Crystal record: Sn2CO6 (C2)

This crystal was derived from Si2CO6 (C2; itself made from SiO2 by substitution) by replacing Si by Sn.

PBEsol: plane-wave DFT (our DFT code), gave the structure
G0W0@PBE: many-body GW (VASP), at the PBEsol geometry
r2SCAN: meta-GGA DFT (our DFT code), relaxed for itself

Computing times, on virtual CPUs of a shared Intel Xeon (Granite Rapids) server
Method | k-points | One run
PBEsol (our DFT code) | 6×6×5 | 82 s on 1 CPU
r2SCAN (our DFT code) | 6×6×5 | 40 s on 1 CPU
HSEsol (our DFT code) | 3×3×3 | 69 s on 1 CPU
G0W0@PBE (VASP) | 3×3×2 | not given
One run is the wall time to compute the 9-atom cell from scratch, at fixed geometry with those k-points, plus any analysis of its bands, orbitals and charges, which differs between methods.

The cell's proportions changed by 26% as it relaxed. The G0W0@PBE gap is rough, as its k-mesh is coarse. The formation energy's elemental references include diamond-cubic C.

The crystal is monoclinic (C2). Its primitive cell in extended XYZ format, in Å:
9
Lattice="3.8528 2.3141 -0.1945 3.8528 -2.3141 -0.1945 0.28 0 -6.0415" pbc="T T T"
C 3.853 -0.356 -0.195
O 1.371 0.661 -3.473
O 3.006 -1.184 -6.128
O 3.834 0.435 -1.342
O 4.151 0.435 -5.089
O 4.98 -1.184 -0.302
O 6.614 0.661 -2.958
Sn 5.959 -0.891 -2.019
Sn 2.026 -0.891 -4.412

Property | Method and value
Band gap (eV) | PBEsol gives 1.43, G0W0@PBE gives 3.06, r2SCAN gives 2.05
Formation energy (eV/atom) | PBEsol gives −1.284, r2SCAN gives −1.337
Volume per atom (Å³) | PBEsol gives 11.94, r2SCAN gives 11.97
Bulk modulus (GPa) | PBEsol gives 32, r2SCAN gives 31

In PBEsol the gap is indirect; the valence edge is mainly O p; the conduction edge is mainly Sn s and O p. In VASP, PBEsol gives a band gap of 1.25 eV. Local-orbital LDA in the program CP2K disagrees on the bulk modulus, giving 53 GPa. Local-orbital optB88-vdW in the program SIESTA has no result, as its relaxation didn't settle in 14 steps. The machine-learned potential MACE-MPA-0 has no result, as it relaxes the crystal to another structure.

At 0 K, PBEsol finds no imaginary vibration at the zone centre.